Relaxed structures from a DFT study of interstitial Mo in GaP (F-43m)

They can include metastable forms and reference structures, such as a clean host or a free molecule. Learned potentials proposed many of the starting structures, and made any amorphous part.

A periodic cell (Ga27MoP27, charge +3, net moment 3 μB), relaxed in HSE06:
55
Lattice="-8.178 0 8.178 0 8.178 8.178 -8.178 8.178 0" pbc="T T T"
Ga -2.662 2.694 0.043
Ga -0.074 0.113 0.078
Ga -5.498 5.47 0.157
Ga -2.633 0.114 2.627
Ga -5.43 2.723 2.739
Ga -0.055 2.698 2.652
Ga -8.15 5.442 2.733
Ga -2.735 5.431 2.738
Ga -5.453 8.138 2.733
P -4.082 4.077 4.087
P -6.798 6.787 4.089
P -9.508 9.541 4.114
Ga -5.442 0.129 5.442
Ga -2.738 2.719 5.434
Ga -5.44 5.433 5.445
Ga -10.731 5.468 5.391
Ga -8.15 8.141 5.435
Ga -5.446 10.718 5.433
Ga -8.143 2.722 5.452
Ga -0.151 5.47 5.5
Ga -2.726 8.136 5.455
P -6.798 4.078 6.803
P -9.511 6.812 6.826
P -4.081 6.787 6.803
P -12.233 9.526 6.83
P -6.818 9.491 6.827
P -9.554 12.209 6.83
Ga -5.449 2.722 8.146
Ga -8.145 5.432 8.152
Ga -2.724 5.44 8.15
Ga -5.429 8.139 8.155
Ga -10.883 8.16 8.177
Ga -8.169 10.871 8.175
P -9.536 4.118 9.526
P -12.236 6.814 9.55
P -6.817 6.812 9.521
P -9.533 9.523 9.535
P -4.111 9.546 9.509
P -12.224 12.214 9.502
P -9.53 14.952 9.534
P -14.948 9.547 9.556
P -6.83 12.213 9.561
Ga -5.378 5.467 10.731
Ga -8.173 8.163 10.885
Ga -10.889 10.875 10.895
P -9.541 6.814 12.237
P -12.233 9.485 12.239
P -6.825 9.53 12.233
P -9.5 12.217 12.234
P -12.202 14.993 12.221
P -14.974 12.211 12.263
Mo -13.625 13.617 13.614
P -9.548 9.543 14.951
P -12.268 12.23 14.981
P -15.026 14.992 15.034

A periodic cell (Ga27MoP27, charge +5, net moment 1 μB), relaxed in HSE06:
55
Lattice="-8.178 0 8.178 0 8.178 8.178 -8.178 8.178 0" pbc="T T T"
Ga -0.118 0.132 0.115
Ga -2.629 2.653 0.079
Ga -5.458 5.47 0.218
Ga -2.592 0.131 2.588
Ga -0.088 2.641 2.616
Ga -5.422 2.733 2.746
Ga -2.739 5.418 2.744
Ga -5.453 8.132 2.746
Ga -8.133 5.443 2.75
P -4.086 4.08 4.091
P -6.79 6.784 4.096
P -9.516 9.53 4.137
Ga -5.443 0.19 5.44
Ga -2.743 2.735 5.429
Ga -5.44 5.429 5.446
Ga -10.669 5.469 5.426
Ga -8.137 8.133 5.433
Ga -5.443 10.672 5.441
Ga -8.136 2.731 5.459
Ga -0.21 5.469 5.451
Ga -2.74 8.134 5.457
P -6.795 4.079 6.799
P -9.5 6.836 6.85
P -4.089 6.786 6.794
P -12.22 9.54 6.84
P -6.833 9.494 6.838
P -9.551 12.216 6.833
Ga -5.455 2.732 8.138
Ga -8.14 5.42 8.143
Ga -2.745 5.445 8.136
Ga -5.424 8.137 8.14
Ga -10.875 8.181 8.187
Ga -8.17 10.883 8.174
P -9.529 4.127 9.53
P -6.846 6.842 9.501
P -14.926 9.531 9.545
P -9.533 9.548 9.531
P -4.128 9.535 9.518
P -12.23 12.217 9.507
P -9.528 14.914 9.534
P -12.21 6.835 9.563
P -6.829 12.213 9.559
Ga -5.431 5.471 10.671
Ga -8.186 8.187 10.873
Ga -10.89 10.884 10.892
P -9.557 6.84 12.212
P -12.225 9.491 12.229
P -6.838 9.542 12.22
P -9.501 12.213 12.232
P -14.946 12.235 12.297
P -12.247 14.922 12.269
Mo -13.619 13.598 13.623
P -9.544 9.536 14.933
P -12.285 12.244 14.953
P -14.974 14.921 14.991

A periodic cell (Ga27MoP27, charge -1, net moment 3 μB), relaxed in HSE06:
55
Lattice="-8.178 0 8.178 0 8.178 8.178 -8.178 8.178 0" pbc="T T T"
Ga -0.068 0.11 0.065
Ga -2.712 0.094 2.713
Ga -2.734 5.462 2.734
Ga -5.45 8.168 2.718
P -4.093 4.081 4.095
P -6.822 6.813 4.087
P -9.518 9.575 4.109
Ga -5.443 10.818 5.439
Ga -5.453 5.455 5.454
Ga -8.182 8.174 5.459
Ga -2.715 8.165 5.451
Ga -10.914 10.895 5.471
Ga -8.203 13.649 5.531
P -6.812 4.081 6.814
P -9.544 6.8 6.804
P -4.083 6.812 6.824
P -12.281 9.506 6.804
P -6.816 9.523 6.823
P -9.544 12.251 6.834
Ga -10.93 2.774 8.176
Ga -8.176 5.455 8.176
Ga -10.915 8.156 8.164
Ga -5.457 8.168 8.187
Ga -13.625 10.884 8.17
Ga -8.178 10.886 8.182
Ga -10.888 13.633 8.191
Ga -5.529 13.654 8.207
P -9.551 4.106 9.543
P -12.279 6.801 9.531
P -9.535 9.502 9.541
P -4.106 9.572 9.52
P -12.241 12.232 9.518
P -6.83 12.251 9.548
P -6.804 6.795 9.55
P -14.99 9.578 9.583
P -9.561 15.021 9.563
Ga -13.555 13.622 10.845
Ga -8.184 2.775 10.917
Ga -8.16 8.155 10.921
Ga -10.892 10.882 10.898
Ga -5.469 10.893 10.917
Ga -8.189 13.634 10.89
P -12.15 15.013 12.147
P -9.517 12.238 12.248
P -9.527 6.796 12.28
P -12.248 9.51 12.253
P -6.797 9.504 12.29
P -14.967 12.236 12.252
Ga -8.168 10.884 13.626
Ga -10.846 13.627 13.564
Mo -13.642 13.666 13.639
Ga -13.652 16.293 13.665
P -9.584 9.581 14.991
P -12.264 12.25 14.963
P -15.147 15.071 15.147

A periodic cell (Ga27MoP27, charge +2, net moment 2 μB), relaxed in DD-RSH-CAM:
55
Lattice="-8.178 0 8.178 0 8.178 8.178 -8.178 8.178 0" pbc="T T T"
Ga -2.742 5.432 2.718
Ga -5.473 8.18 2.709
Ga -8.187 10.868 2.704
P -4.1 4.079 4.081
P -6.82 6.792 4.075
P -9.556 9.535 4.085
Ga -2.742 2.723 5.438
Ga -5.463 5.433 5.439
Ga -8.194 8.155 5.395
Ga -0.012 5.457 5.464
Ga -10.806 5.622 5.548
Ga -5.64 10.758 5.576
P -6.82 4.058 6.792
P -4.093 6.79 6.793
P -12.275 9.537 6.801
P -9.555 12.251 6.804
P -9.466 6.851 6.894
P -6.893 9.425 6.894
Ga -2.732 10.874 8.148
Ga -8.177 5.358 8.181
Ga -2.716 5.456 8.172
Ga -5.4 8.143 8.186
Ga -10.967 8.155 8.164
Ga -0.011 8.163 8.17
Ga -13.655 10.869 8.174
Ga -8.186 10.929 8.17
Ga -5.478 13.631 8.154
P -9.567 4.059 9.538
P -12.284 6.792 9.539
P -6.876 6.834 9.479
P -9.463 9.423 9.461
P -15.009 9.52 9.528
P -4.099 9.541 9.538
P -6.822 12.257 9.537
P -9.548 14.987 9.528
P -12.25 12.227 9.552
Ga -10.774 10.754 10.722
Ga -5.548 5.567 10.818
Ga -2.711 8.18 10.872
Ga -5.459 10.902 10.899
Ga -8.205 13.63 10.882
Ga -8.171 8.142 10.955
P -9.614 12.235 12.244
P -9.565 6.791 12.263
P -6.822 9.541 12.257
P -12.275 9.592 12.259
P -14.992 12.23 12.284
Mo -12.276 12.254 12.26
P -12.265 15.003 12.271
Ga -10.907 8.181 13.627
Ga -5.487 8.18 13.646
Ga -8.21 10.873 13.625
P -12.291 12.236 14.922
P -9.547 9.517 14.988
P -15.01 14.987 14.987

A periodic cell (Ga27MoP27, charge +1, net moment 1 μB), relaxed in DD-RSH-CAM:
55
Lattice="-8.178 0 8.178 0 8.178 8.178 -8.178 8.178 0" pbc="T T T"
Ga -2.741 5.442 2.72
Ga -8.176 10.888 2.721
P -4.1 4.077 4.08
P -6.815 6.796 4.063
P -9.555 9.533 4.08
Ga -2.739 2.717 5.441
Ga -5.459 5.442 5.44
Ga -8.206 8.135 5.393
Ga -10.834 5.54 5.518
Ga -8.179 13.621 5.468
Ga -5.63 10.8 5.607
P -6.814 4.062 6.794
P -4.079 6.795 6.795
P -12.28 9.534 6.802
P -9.548 12.244 6.81
P -9.505 6.814 6.856
P -6.893 9.408 6.877
Ga -8.188 5.37 8.171
Ga -10.969 8.136 8.153
Ga -5.406 8.136 8.186
Ga -13.638 10.889 8.182
Ga -8.19 10.895 8.17
Ga -2.741 10.891 8.155
Ga -10.887 13.621 8.179
Ga -5.49 13.622 8.159
P -9.563 4.062 9.545
P -12.297 6.795 9.544
P -6.871 6.819 9.486
P -9.485 9.409 9.466
P -15.006 9.538 9.531
P -4.095 9.534 9.538
P -12.238 12.235 9.547
P -6.829 12.245 9.529
P -9.543 14.995 9.524
Ga -10.749 10.803 10.733
Ga -5.544 5.535 10.818
Ga -8.173 8.136 10.949
Ga -13.639 8.207 10.9
Ga -2.721 8.166 10.883
Ga -5.462 10.895 10.896
Ga -8.197 13.623 10.869
P -9.565 12.238 12.219
P -9.563 6.795 12.277
P -6.821 9.533 12.261
P -12.279 9.628 12.259
P -14.989 12.234 12.297
Mo -12.279 12.264 12.258
P -12.278 14.999 12.258
Ga -10.919 8.208 13.615
Ga -5.477 8.166 13.635
Ga -8.201 10.889 13.617
P -9.55 9.539 14.985
P -12.32 12.236 14.967
P -15.013 14.995 14.992
Ga -8.19 8.183 16.346

A periodic cell (Ga27MoP27), relaxed in DD-RSH-CAM:
55
Lattice="-8.178 0 8.178 0 8.178 8.178 -8.178 8.178 0" pbc="T T T"
P -4.089 4.087 4.091
P -6.813 6.806 4.076
P -9.545 9.543 4.085
Ga -8.181 8.168 5.415
Ga -10.822 5.547 5.539
Ga -5.454 5.454 5.454
Ga -10.902 10.904 5.456
Ga -5.549 10.811 5.551
P -6.806 4.068 6.809
P -4.073 6.804 6.813
P -12.273 9.543 6.813
P -9.54 12.269 6.817
P -9.491 6.845 6.867
P -6.858 9.474 6.866
Ga -8.181 0.015 8.177
Ga -8.177 5.394 8.182
Ga -10.943 8.168 8.178
Ga -5.408 8.167 8.185
Ga -13.617 10.905 8.202
Ga -8.177 10.925 8.181
Ga -10.892 13.627 8.199
P -12.282 6.806 9.547
P -6.86 6.846 9.497
P -14.993 9.544 9.543
P -9.492 9.474 9.5
P -6.816 12.271 9.544
P -9.535 15.006 9.536
P -9.548 4.067 9.554
P -4.079 9.543 9.551
P -12.248 12.271 9.554
Ga -5.532 5.545 10.824
Ga -10.809 10.812 10.806
Ga -10.903 5.454 10.905
Ga -13.63 8.196 10.908
Ga -8.173 8.167 10.95
Ga -16.331 10.906 10.922
Ga -5.455 10.904 10.904
Ga -8.199 13.629 10.895
Ga -10.903 16.338 10.909
P -9.559 12.276 12.247
P -9.543 6.804 12.286
P -6.809 9.543 12.279
P -12.27 9.554 12.265
P -14.976 12.271 12.289
Mo -12.27 12.29 12.266
P -12.265 14.987 12.271
Ga -10.909 8.197 13.626
Ga -8.204 10.909 13.616
Ga -16.335 13.626 13.643
Ga -13.628 16.339 13.633
P -9.546 9.547 14.991
P -12.289 12.275 14.983
P -15 15.006 15.002
Ga -10.918 10.908 16.336
Ga -13.643 13.63 16.34

A periodic cell (Ga27MoP27, charge -1, net moment 1 μB), relaxed in DD-RSH-CAM:
55
Lattice="-8.178 0 8.178 0 8.178 8.178 -8.178 8.178 0" pbc="T T T"
Ga -5.455 2.729 2.725
P -4.088 4.097 4.092
P -6.812 6.82 4.088
P -9.544 9.543 4.093
Ga -8.176 8.167 5.43
Ga -10.822 5.538 5.541
Ga -5.459 5.452 5.46
Ga -10.9 10.907 5.458
Ga -5.553 10.775 5.551
P -6.807 4.059 6.81
P -4.082 6.817 6.812
P -12.266 9.542 6.813
P -9.541 12.284 6.817
P -9.491 6.845 6.869
P -6.871 9.491 6.881
Ga -8.182 0.014 8.176
Ga -8.176 5.388 8.182
Ga -10.93 8.167 8.183
Ga -5.421 8.165 8.181
Ga -13.613 10.896 8.212
Ga -8.175 10.935 8.183
Ga -10.905 13.632 8.203
P -12.271 6.82 9.549
P -6.861 6.848 9.495
P -14.987 9.532 9.55
P -9.478 9.491 9.487
P -6.813 12.287 9.547
P -9.541 15.011 9.542
P -9.546 4.059 9.552
P -4.086 9.543 9.55
P -12.246 12.264 9.56
Ga -5.537 5.532 10.818
Ga -10.807 10.774 10.805
Ga -10.897 5.452 10.9
Ga -13.607 8.198 10.932
Ga -8.175 8.165 10.935
Ga -16.321 10.897 10.925
Ga -8.201 13.637 10.91
Ga -10.914 16.344 10.922
P -9.564 12.271 12.245
P -9.543 6.817 12.274
P -6.81 9.544 12.272
P -12.272 9.592 12.264
P -14.972 12.266 12.29
Mo -12.27 12.276 12.266
P -12.268 14.974 12.268
Ga -10.934 8.197 13.599
Ga -8.214 10.903 13.613
Ga -16.331 13.632 13.63
Ga -13.616 16.344 13.621
P -9.554 9.536 14.982
P -12.291 12.27 14.978
P -14.994 15.011 14.996
Ga -10.921 10.902 16.325
Ga -13.628 13.637 16.337

A periodic cell (Ga27MoP27, charge +4, net moment 2 μB), relaxed in DD-RSH-CAM:
55
Lattice="-8.178 0 8.178 0 8.178 8.178 -8.178 8.178 0" pbc="T T T"
Ga -0.117 0.116 0.095
Ga -2.672 2.683 0.084
Ga -5.475 5.491 0.205
Ga -2.612 0.117 2.631
Ga -0.059 2.678 2.632
Ga -5.458 8.146 2.749
Ga -5.437 2.738 2.761
Ga -2.739 5.434 2.761
Ga -8.137 5.451 2.75
P -4.092 4.089 4.103
P -6.799 6.8 4.103
P -9.514 9.554 4.135
Ga -5.45 0.182 5.448
Ga -2.742 2.745 5.445
Ga -10.71 5.448 5.445
Ga -8.149 8.15 5.445
Ga -8.161 2.744 5.465
Ga -5.45 5.442 5.456
Ga -0.193 5.441 5.455
Ga -2.752 8.151 5.466
Ga -5.458 10.723 5.451
P -6.81 4.089 6.806
P -9.518 6.84 6.844
P -4.101 6.802 6.809
P -12.228 9.547 6.845
P -6.833 9.509 6.846
P -9.57 12.234 6.86
Ga -5.463 2.739 8.146
Ga -8.162 5.434 8.149
Ga -2.765 5.451 8.161
Ga -5.442 8.149 8.162
Ga -10.884 8.183 8.196
Ga -8.176 10.894 8.187
P -9.542 4.132 9.541
P -6.862 6.841 9.511
P -14.944 9.531 9.541
P -4.131 9.537 9.543
P -9.543 9.557 9.542
P -12.254 12.224 9.523
P -9.539 14.928 9.544
P -12.218 6.837 9.577
P -6.826 12.225 9.568
Ga -5.427 5.496 10.705
Ga -8.199 8.188 10.887
Ga -10.904 10.895 10.903
P -9.56 6.844 12.243
P -12.247 9.511 12.245
P -6.854 9.549 12.239
P -9.508 12.233 12.23
P -14.989 12.24 12.285
P -12.246 14.955 12.258
Mo -13.633 13.632 13.632
P -9.565 9.555 14.953
P -12.267 12.25 14.979
P -14.999 14.953 15.015

A periodic cell (Ga27MoP27, charge -2), relaxed in DD-RSH-CAM:
55
Lattice="-8.178 0 8.178 0 8.178 8.178 -8.178 8.178 0" pbc="T T T"
Ga -8.21 8.172 0.045
Ga -2.731 5.449 2.74
Ga -10.891 8.09 2.836
Ga -5.447 8.217 2.794
Ga -8.143 10.926 2.794
P -4.108 4.08 4.106
P -6.838 6.817 4.098
P -9.534 9.557 4.123
Ga -10.271 6.052 4.671
Ga -5.473 5.462 5.459
Ga -8.255 8.105 5.487
Ga -10.915 10.897 5.47
Ga -8.149 13.626 5.479
Ga -5.489 10.933 5.719
P -6.833 4.063 6.812
P -9.648 6.748 6.833
P -4.082 6.811 6.826
P -12.298 9.538 6.84
P -6.851 9.462 6.847
P -9.531 12.251 6.824
Ga -8.253 5.414 8.143
Ga -10.97 8.097 8.169
Ga -5.412 8.184 8.217
Ga -13.626 10.92 8.225
Ga -8.149 10.901 8.187
Ga -10.888 13.616 8.191
P -9.503 9.414 9.432
P -6.878 6.808 9.462
P -6.807 12.278 9.546
P -9.55 4.056 9.571
P -12.317 6.808 9.593
P -14.997 9.55 9.575
P -4.035 9.531 9.584
P -12.229 12.269 9.581
P -9.549 14.971 9.559
Ga -5.541 5.513 10.82
Ga -10.858 10.69 10.761
Ga -8.171 8.156 10.925
Ga -5.455 10.888 10.89
Ga -8.252 13.598 10.972
P -9.577 12.018 12.148
P -9.542 6.808 12.299
P -6.82 9.539 12.28
P -12.278 9.613 12.324
P -14.926 12.274 12.337
P -12.46 14.997 12.282
Mo -12.142 12.391 12.359
Ga -10.911 8.213 13.639
Ga -8.22 10.861 13.632
Ga -5.518 8.168 13.682
P -12.165 12.409 14.893
P -9.56 9.542 15.042
P -15.025 14.999 15.058
Ga -10.978 10.96 16.313
Ga -13.593 13.581 16.315

A periodic cell (Ga27MoP27, charge -4), relaxed in DD-RSH-CAM:
55
Lattice="-8.178 0 8.178 0 8.178 8.178 -8.178 8.178 0" pbc="T T T"
Ga -10.918 8.064 2.869
P -4.121 4.097 4.106
P -6.859 6.861 4.103
P -9.53 9.557 4.122
Ga -10.325 6.046 4.635
Ga -2.745 2.72 5.463
Ga -5.486 5.491 5.455
Ga -8.171 8.224 5.561
Ga -4.68 10.589 6.199
P -6.851 4.072 6.791
P -9.61 6.773 6.758
P -4.117 6.869 6.813
P -12.327 9.535 6.823
P -6.781 9.649 6.815
P -9.571 12.296 6.811
Ga -8.309 5.392 8.142
Ga -10.996 8.049 8.118
Ga -8.165 10.935 8.149
Ga -2.915 10.908 8.058
Ga -5.438 13.533 8.136
Ga -5.471 2.75 8.222
Ga -2.769 5.466 8.185
Ga -5.472 8.248 8.195
Ga -0.041 8.177 8.19
P -9.461 9.374 9.319
P -6.889 6.779 9.429
P -9.572 14.988 9.538
P -9.589 4.01 9.562
P -12.348 6.794 9.582
P -4.069 9.508 9.637
P -15.027 9.56 9.568
P -12.271 12.278 9.617
P -6.871 12.293 9.586
Ga -10.822 10.653 10.627
Ga -10.905 5.447 10.896
Ga -5.715 5.428 10.906
Ga -8.187 8.115 10.882
Ga -5.475 10.892 10.897
Ga -13.622 8.241 10.953
Ga -16.298 10.982 11.009
Ga -8.337 13.622 11.027
P -12.206 9.667 12.174
P -9.659 11.963 12.155
P -9.547 6.801 12.292
P -6.833 9.515 12.253
P -12.54 14.935 12.271
P -14.844 12.147 12.454
Mo -12.209 12.323 12.483
Ga -10.943 8.273 13.608
Ga -8.218 10.843 13.604
Ga -16.296 13.584 13.594
Ga -5.553 8.138 13.68
P -11.92 12.78 14.936
P -9.544 9.553 15.018
P -15.053 14.973 15.064

A periodic cell (Ga27MoP27, charge +6), relaxed in DD-RSH-CAM:
55
Lattice="-8.178 0 8.178 0 8.178 8.178 -8.178 8.178 0" pbc="T T T"
Ga -0.121 0.115 0.126
Ga -2.586 2.584 0.118
Ga -5.441 5.471 0.245
Ga -2.585 0.115 2.588
Ga -0.118 2.579 2.589
Ga -5.421 2.741 2.747
Ga -2.743 5.412 2.749
Ga -8.124 5.443 2.758
Ga -5.449 8.121 2.758
P -4.086 4.08 4.092
P -6.783 6.777 4.1
P -9.517 9.514 4.156
Ga -5.445 0.247 5.44
Ga -2.744 2.741 5.428
Ga -5.44 5.42 5.447
Ga -10.639 5.467 5.446
Ga -0.241 5.469 5.436
Ga -8.124 8.119 5.437
Ga -5.446 10.642 5.44
Ga -8.135 2.741 5.457
Ga -2.752 8.124 5.454
P -6.794 4.075 6.799
P -4.092 6.779 6.788
P -6.841 9.495 6.847
P -9.552 12.217 6.834
P -9.496 6.849 6.866
P -12.208 9.555 6.852
Ga -5.454 2.74 8.139
Ga -8.134 5.416 8.136
Ga -2.752 5.445 8.13
Ga -5.427 8.124 8.128
Ga -10.87 8.194 8.195
Ga -8.17 10.893 8.173
P -9.526 4.128 9.531
P -6.864 6.856 9.493
P -14.91 9.516 9.544
P -4.144 9.519 9.521
P -9.532 9.566 9.528
P -12.227 12.22 9.509
P -9.529 14.893 9.537
P -12.196 6.846 9.57
P -6.829 12.216 9.557
Ga -5.452 5.469 10.64
Ga -8.196 8.199 10.867
Ga -10.891 10.891 10.89
P -9.566 6.852 12.197
P -12.218 9.495 12.222
P -6.852 9.559 12.206
P -9.505 12.216 12.228
P -14.933 12.281 12.308
P -12.288 14.936 12.295
Mo -13.614 13.607 13.623
P -9.536 9.518 14.916
P -12.302 12.282 14.935
P -14.946 14.936 14.948

A periodic cell (Ga27MoP27, charge -3, net moment 1 μB), relaxed in DD-RSH-CAM:
55
Lattice="-8.178 0 8.178 0 8.178 8.178 -8.178 8.178 0" pbc="T T T"
Ga -2.723 5.446 2.73
Ga -10.891 8.058 2.861
P -4.114 4.089 4.105
P -6.855 6.84 4.098
P -9.533 9.563 4.121
Ga -10.327 6.058 4.648
Ga -5.488 5.472 5.454
Ga -8.206 8.18 5.519
Ga -10.92 10.897 5.469
Ga -4.999 10.725 6.012
P -6.85 4.069 6.803
P -9.63 6.768 6.781
P -4.109 6.838 6.811
P -12.315 9.536 6.83
P -9.565 12.284 6.817
P -6.821 9.569 6.853
Ga -8.289 5.409 8.137
Ga -10.983 8.081 8.143
Ga -2.835 10.941 8.118
Ga -5.43 13.562 8.135
Ga -2.755 5.458 8.196
Ga -5.443 8.208 8.204
Ga -0.045 8.179 8.201
Ga -13.642 10.92 8.226
Ga -8.174 10.934 8.168
P -6.899 6.802 9.439
P -9.495 9.417 9.378
P -9.557 14.982 9.54
P -9.551 4.036 9.578
P -12.324 6.798 9.585
P -15.016 9.546 9.569
P -4.053 9.514 9.603
P -12.282 12.291 9.611
P -6.832 12.278 9.558
Ga -10.853 10.693 10.693
Ga -5.698 5.453 10.876
Ga -8.191 8.142 10.894
Ga -5.463 10.886 10.892
Ga -13.625 8.227 10.956
Ga -16.284 10.954 11.004
Ga -8.282 13.612 10.977
P -9.614 12.017 12.147
P -12.224 9.623 12.249
P -9.523 6.791 12.29
P -6.835 9.528 12.257
P -12.534 14.959 12.253
P -14.844 12.161 12.433
Mo -12.198 12.343 12.413
Ga -10.916 8.216 13.615
Ga -8.226 10.858 13.612
Ga -16.287 13.585 13.62
Ga -5.544 8.155 13.675
P -11.973 12.627 14.928
P -9.567 9.547 15.018
P -15.043 14.991 15.059

A periodic cell (Ga27MoP27, charge +3, net moment 3 μB), relaxed in DD-RSH-CAM:
55
Lattice="-8.178 0 8.178 0 8.178 8.178 -8.178 8.178 0" pbc="T T T"
Ga -2.663 2.696 0.044
Ga -0.075 0.109 0.076
Ga -5.493 5.469 0.16
Ga -2.634 0.11 2.628
Ga -5.429 2.723 2.74
Ga -0.055 2.699 2.651
Ga -8.148 5.439 2.734
Ga -2.736 5.43 2.739
Ga -5.452 8.137 2.735
P -4.083 4.077 4.088
P -6.798 6.787 4.09
P -9.508 9.541 4.115
Ga -5.442 0.135 5.442
Ga -2.738 2.72 5.434
Ga -5.44 5.432 5.445
Ga -10.727 5.465 5.397
Ga -8.149 8.14 5.436
Ga -5.446 10.721 5.434
Ga -8.143 2.722 5.453
Ga -0.154 5.466 5.494
Ga -2.727 8.135 5.454
P -6.797 4.078 6.802
P -9.51 6.814 6.829
P -4.082 6.786 6.803
P -12.231 9.529 6.832
P -6.819 9.491 6.828
P -9.555 12.208 6.831
Ga -5.449 2.722 8.146
Ga -8.143 5.431 8.15
Ga -2.726 5.437 8.15
Ga -5.429 8.137 8.155
Ga -10.883 8.162 8.178
Ga -8.169 10.87 8.174
P -9.536 4.121 9.525
P -6.821 6.815 9.519
P -9.532 9.525 9.534
P -4.112 9.545 9.509
P -12.225 12.213 9.503
P -9.53 14.947 9.534
P -12.233 6.817 9.551
P -14.947 9.544 9.555
P -6.829 12.212 9.56
Ga -5.384 5.466 10.729
Ga -8.174 8.165 10.884
Ga -10.889 10.874 10.895
P -9.543 6.816 12.234
P -12.233 9.485 12.24
P -6.828 9.533 12.231
P -9.499 12.215 12.234
P -12.205 14.991 12.225
P -14.976 12.215 12.263
Mo -13.625 13.624 13.614
P -9.549 9.544 14.949
P -12.265 12.234 14.981
P -15.021 14.99 15.03

A periodic cell (Ga27MoP27, charge +5, net moment 1 μB), relaxed in DD-RSH-CAM:
55
Lattice="-8.178 0 8.178 0 8.178 8.178 -8.178 8.178 0" pbc="T T T"
Ga -0.114 0.127 0.112
Ga -2.632 2.657 0.076
Ga -5.455 5.47 0.218
Ga -2.596 0.127 2.591
Ga -0.085 2.643 2.619
Ga -5.422 2.733 2.747
Ga -2.739 5.417 2.745
Ga -5.452 8.13 2.748
Ga -8.132 5.441 2.752
P -4.086 4.08 4.091
P -6.789 6.784 4.096
P -9.516 9.53 4.139
Ga -5.444 0.19 5.44
Ga -2.744 2.734 5.429
Ga -5.44 5.428 5.445
Ga -10.669 5.468 5.428
Ga -0.211 5.47 5.449
Ga -8.136 8.131 5.434
Ga -5.442 10.674 5.441
Ga -8.135 2.731 5.459
Ga -2.741 8.133 5.457
P -6.795 4.079 6.798
P -4.09 6.786 6.793
P -12.219 9.54 6.841
P -6.833 9.495 6.838
P -9.55 12.215 6.833
P -9.5 6.838 6.853
Ga -5.455 2.732 8.137
Ga -8.139 5.42 8.143
Ga -2.746 5.444 8.135
Ga -5.425 8.136 8.14
Ga -10.875 8.182 8.188
Ga -8.17 10.883 8.174
P -9.529 4.129 9.53
P -6.849 6.844 9.5
P -14.924 9.53 9.546
P -4.129 9.535 9.517
P -9.534 9.55 9.531
P -12.23 12.216 9.508
P -9.528 14.91 9.534
P -12.207 6.837 9.564
P -6.829 12.212 9.559
Ga -5.434 5.471 10.67
Ga -8.188 8.188 10.872
Ga -10.891 10.884 10.893
P -9.558 6.843 12.209
P -12.224 9.492 12.228
P -6.839 9.543 12.218
P -9.502 12.211 12.233
P -14.945 12.241 12.297
P -12.249 14.92 12.271
Mo -13.619 13.601 13.622
P -9.544 9.536 14.931
P -12.285 12.249 14.953
P -14.972 14.919 14.988

A periodic cell (Ga27MoP27, charge -1, net moment 3 μB), relaxed in DD-RSH-CAM:
55
Lattice="-8.178 0 8.178 0 8.178 8.178 -8.178 8.178 0" pbc="T T T"
Ga -0.066 0.11 0.063
Ga -2.714 0.096 2.715
Ga -2.735 5.462 2.734
Ga -5.45 8.167 2.718
P -4.093 4.081 4.095
P -6.822 6.813 4.086
P -9.516 9.575 4.11
Ga -5.443 10.815 5.439
Ga -5.453 5.455 5.454
Ga -8.181 8.173 5.459
Ga -2.714 8.164 5.451
Ga -10.915 10.895 5.47
Ga -8.204 13.649 5.528
P -6.812 4.082 6.814
P -9.544 6.801 6.806
P -4.083 6.811 6.823
P -12.28 9.508 6.804
P -6.817 9.522 6.824
P -9.545 12.25 6.834
Ga -10.93 2.774 8.176
Ga -8.176 5.455 8.176
Ga -10.916 8.155 8.165
Ga -5.457 8.167 8.187
Ga -13.625 10.883 8.169
Ga -8.179 10.886 8.183
Ga -10.887 13.633 8.192
Ga -5.526 13.654 8.207
P -9.551 4.106 9.543
P -12.278 6.801 9.531
P -6.806 6.796 9.549
P -9.534 9.501 9.541
P -4.108 9.572 9.519
P -12.241 12.232 9.518
P -6.83 12.25 9.549
P -14.989 9.578 9.584
P -9.561 15.023 9.563
Ga -13.557 13.623 10.844
Ga -8.184 2.774 10.917
Ga -8.159 8.154 10.922
Ga -10.891 10.88 10.897
Ga -5.469 10.892 10.918
Ga -8.189 13.634 10.889
P -9.516 12.237 12.248
P -12.156 15.018 12.154
P -9.528 6.796 12.279
P -12.247 9.509 12.252
P -6.796 9.505 12.29
P -14.969 12.239 12.252
Ga -8.167 10.883 13.626
Ga -10.845 13.628 13.566
Mo -13.641 13.661 13.637
Ga -13.651 16.295 13.664
P -9.585 9.582 14.99
P -12.265 12.252 14.964
P -15.141 15.072 15.141
